Computed properties of Cu5Al2 (R-3m)

The starting structure is that of Cu (Fm-3m), with 2/7 of the Cu replaced by Al in one ordered arrangement.

How was it computed?
Our DFT code relaxed the cell in r2SCAN, with our DFT code's soft PAW datasets, plane waves to 500 eV, Gaussian smearing of 0.1 eV. A copy was also relaxed with PBEsol (our DFT code) and the machine-learned potential MACE-MPA-0.

Computing times, on virtual CPUs of a shared AMD EPYC server
Method | k-points | One run
r2SCAN (our DFT code) | 15×15×15 | 58 s on 4 CPUs
r2SCAN (VASP) | 15×15×15 | not given
PBEsol (our DFT code) | 15×15×15 | 1.8 min on 1 CPU
r2SCAN+rVV10 (our DFT code) | 15×15×15 | 70 s on 2 CPUs
MACE-MPA-0 | n/a | under 1 s on 1 CPU
One run is the wall time to compute the 7-atom cell from scratch, at fixed geometry with those k-points, plus any analysis of its bands, orbitals and charges, which differs between methods.

The density of states is a broadened average over interpolated bands, and can be 20% or more from the value at the Fermi level itself.

Where are the atoms?
data_Cu5Al2
_symmetry_space_group_name_H-M 'R-3m'
_symmetry_Int_Tables_number 166
_cell_length_a 2.659
_cell_length_b 2.659
_cell_length_c 42.848
_cell_angle_alpha 90
_cell_angle_beta 90
_cell_angle_gamma 120
loop_
_atom_site_label
_atom_site_fract_x
_atom_site_fract_y
_atom_site_fract_z
Al1 0 0 0.4283
Cu1 0 0 0.2865
Cu2 0 0 0
Cu3 0 0 0.143

What does the calculation predict?
Property | Method and value
Formation energy (eV/atom) | r2SCAN gives −0.050, PBEsol gives −0.045, MACE-MPA-0 gives −0.052
Volume per atom (Å³) | r2SCAN gives 12.49, PBEsol gives 12.40, MACE-MPA-0 gives 12.88
Bulk modulus (GPa) | PBEsol gives 138, MACE-MPA-0 gives 115
Density of states at E_F (states/eV per atom) | r2SCAN gives 0.27, PBEsol gives 0.28
Shear modulus (GPa) | PBEsol gives 54, MACE-MPA-0 gives 45
Debye temperature from elasticity (K) | PBEsol gives 399, MACE-MPA-0 gives 365
Highest phonon at Γ (cm⁻¹) | PBEsol gives 318, MACE-MPA-0 gives 298

It has no band gap in r2SCAN.

What is known of its stability?
At 0 K, PBEsol finds no imaginary vibration at the zone centre.